Relaxed structures: Ru2IrCuAl4

Biaxial strain was applied to Ru2IrCuAl4 in the (100) plane. Positive strain is tensile. Indices refer to the conventional cell of the ordered crystal (Pmmm). On the tetragonal axes of the simpler crystal in which Ir and Cu aren't told apart, (100) is of the type {001}. The atoms and the rest of the lattice relaxed, so that the only stress is the imposed one.

Ru2IrCuAl4 (Pmmm), +0.75% biaxial strain in the (100) plane, relaxed in PBE (GPAW):
{"group": "Pmmm", "cell": {"a": 3.027, "b": 4.242, "c": 8.505}, "sites": [["Al", "1a", 0, 0, 0], ["Al", "1c", 0, 0, 0.5], ["Al", "2r", 0, 0.5, 0.2531], ["Cu", "1f", 0.5, 0.5, 0], ["Ir", "1h", 0.5, 0.5, 0.5], ["Ru", "2s", 0.5, 0, 0.2427]]}

Ru2IrCuAl4 (Pmmm), +1.5% biaxial strain in the (100) plane, relaxed in PBE (GPAW):
{"group": "Pmmm", "cell": {"a": 3.011, "b": 4.273, "c": 8.568}, "sites": [["Al", "1a", 0, 0, 0], ["Al", "1c", 0, 0, 0.5], ["Al", "2r", 0, 0.5, 0.2535], ["Cu", "1f", 0.5, 0.5, 0], ["Ir", "1h", 0.5, 0.5, 0.5], ["Ru", "2s", 0.5, 0, 0.243]]}

Ru2IrCuAl4 (Pmmm), +2.25% biaxial strain in the (100) plane, relaxed in PBE (GPAW):
{"group": "Pmmm", "cell": {"a": 2.995, "b": 4.305, "c": 8.632}, "sites": [["Al", "1a", 0, 0, 0], ["Al", "1c", 0, 0, 0.5], ["Al", "2r", 0, 0.5, 0.254], ["Cu", "1f", 0.5, 0.5, 0], ["Ir", "1h", 0.5, 0.5, 0.5], ["Ru", "2s", 0.5, 0, 0.2433]]}

Ru2IrCuAl4 (Pmmm), +2.25% biaxial strain in the (100) plane, other dimensions held, relaxed in PBE (GPAW):
{"group": "Pmmm", "cell": {"a": 3.046, "b": 4.305, "c": 8.632}, "sites": [["Al", "1a", 0, 0, 0], ["Al", "1c", 0, 0, 0.5], ["Al", "2r", 0, 0.5, 0.2547], ["Cu", "1f", 0.5, 0.5, 0], ["Ir", "1h", 0.5, 0.5, 0.5], ["Ru", "2s", 0.5, 0, 0.2429]]}
